FeCuB2 (Imm2)

FeCuB2 was modelled from RuB (Immm) by replacing 50% of the Ru by Fe in an ordered pattern, then replacing Ru by Cu.

We optimised the atoms and lattice with plane-wave PBEsol in our DFT code, keeping the symmetry. For comparison we relaxed it with the hybrid HSE06 (our DFT code), the machine-learned potential MACE-MPA-0 and r2SCAN (our DFT code).

Computing times, on virtual CPUs of a shared AMD EPYC server
Method | k-points | One run
PBEsol (our DFT code) | 14×14×14 | 56 s on 1 CPU
r2SCAN (our DFT code) | 14×14×14 | 39 s on 1 CPU
OFR2 (VASP) | 14×14×14 | not given
HSE06 (our DFT code) | 11×11×11 | 42 s on 4 CPUs
HISS (our DFT code) | 11×11×11 | 39 s on 4 CPUs
RPA@r2SCAN (VASP) | n/a | not given
MACE-MPA-0 | n/a | under 1 s on 1 CPU
One run is the wall time to compute the 4-atom cell from scratch, at fixed geometry with those k-points, plus any analysis of its bands, orbitals and charges, which differs between methods. The RPA's time for a cell covers about twenty starts of its program, on the primitive cell and several k-meshes, which count as one run.

The properties listed below are for a state with no moment on Fe. HSE06 tends to make a metal's bands too wide and its moments too large, so a GGA is often nearer to measurement. The density of states is a broadened average over interpolated bands, and can be 20% or more from the value at the Fermi level itself. A review of the runs doubts the formation energy, volume per atom, density of states and highest phonon at Γ from HSE06 (our DFT code) and HISS (our DFT code), as a missing or small moment may come from starting with too little spin, or none.

Property | Method and value
Formation energy (eV/atom) | PBEsol gives 0.162, HSE06 gives 0.654, MACE-MPA-0 gives 0.157, r2SCAN gives 0.340
Volume per atom (Å³) | PBEsol gives 8.89, HSE06 gives 8.91, MACE-MPA-0 gives 9.36, r2SCAN gives 9.05
Bulk modulus (GPa) | PBEsol gives 214, MACE-MPA-0 gives 152, r2SCAN gives 211
Density of states at E_F (states/eV per atom) | PBEsol gives 0.47, HSE06 gives 0.31, r2SCAN gives 0.45
Shear modulus (GPa) | PBEsol gives 58, MACE-MPA-0 gives 60, r2SCAN gives 66
Debye temperature from elasticity (K) | PBEsol gives 481, MACE-MPA-0 gives 490, r2SCAN gives 515
Highest phonon at Γ (cm⁻¹) | PBEsol gives 870, HSE06 gives 865, MACE-MPA-0 gives 802, r2SCAN gives 891

It has no band gap in PBEsol. It has none in HSE06 or HISS either.

At 0 K, PBEsol finds no imaginary vibration at the zone centre. In PBEsol it is unstable against its elements. The RPA's numerical error is about 5 meV per atom in a crystal with a clear gap and 15 in one without, or at times three times that, so it doesn't resolve smaller differences. Its formation energies count from magnetic elements whose own energies can be 0.1 to 0.2 eV per atom off. In RPA@r2SCAN (VASP), at the PBEsol geometry and so with some strain energy, this crystal's formation energy from the elements is 0.312 eV/atom.

{"space_group": "Imm2 (No. 44)", "abc_angstrom": [2.859, 4.679, 5.314], "angles": [90, 90, 90], "sites": [["B", "4d", 0, 0.3158, 0.9959], ["Fe", "2a", 0, 0, 0.2629], ["Cu", "2a", 0, 0, 0.7453]]}